Nb3FeCu (Fmmm)

Nb3FeCu was modelled from Zr3FeCu (C2/m) by replacing Zr by Nb.

How was it computed?
We optimised the atoms and lattice with plane-wave r2SCAN in VASP, keeping the symmetry. We then ran SOGGA (VASP) on the result. For comparison we relaxed it with PBEsol (VASP) and the machine-learned potential PET-OMat-S.

Computing times, on virtual CPUs of a shared Intel Xeon server
Method | k-points | One run
r2SCAN (VASP) | 7×7×7 | not given
r2SCAN (GPAW) | 7×7×7 | 12 min on 8 CPUs
PBEsol (VASP) | 7×7×7 | not given
SOGGA (VASP) | 7×7×7 | not given
PET-OMat-S | n/a | under 1 s on 1 CPU
One run is the wall time to compute the 10-atom cell from scratch, at fixed geometry with those k-points, plus any analysis of its bands, orbitals and charges, which differs between methods.

The properties listed below are for a state with no moment on Fe. SOGGA is a GGA for solids, which keeps the gradient expansion to second order. The density of states is a broadened average over interpolated bands, and can be 20% or more from the value at the Fermi level itself.

Where are the atoms?
The crystal is orthorhombic (Fmmm). Its primitive cell in extended XYZ format, in Å:
10
Lattice="4.2497 -2.634 -0.1117 4.2497 2.634 -0.1117 -4.0632 0 7.2078" pbc="T T T"
Fe 4.25 -1.317 -0.112
Fe 4.25 1.317 -0.112
Cu 2.218 -1.104 3.492
Cu 2.218 1.104 3.492
Nb -0.631 0 2
Nb 5.068 0 4.984
Nb -0.549 0 5.132
Nb 4.985 0 1.852
Nb 2.147 0 0.774
Nb 2.29 0 6.21

What is known of its stability?
At 0 K, PET-OMat-S finds almost no stiffness against one strain. In r2SCAN it is unstable against its elements.

What does the calculation predict?
Formation energy (eV/atom): r2SCAN gives 0.240, PBEsol gives 0.133, PET-OMat-S gives 0.151
Volume per atom (Å³): r2SCAN gives 15.90, PBEsol gives 15.50, PET-OMat-S gives 16.18
Density of states at E_F (states/eV per atom): r2SCAN gives 1.11, PBEsol gives 1.20, SOGGA gives 1.21

It has no band gap in r2SCAN, and the states at the Fermi level are mainly Nb d and Fe d.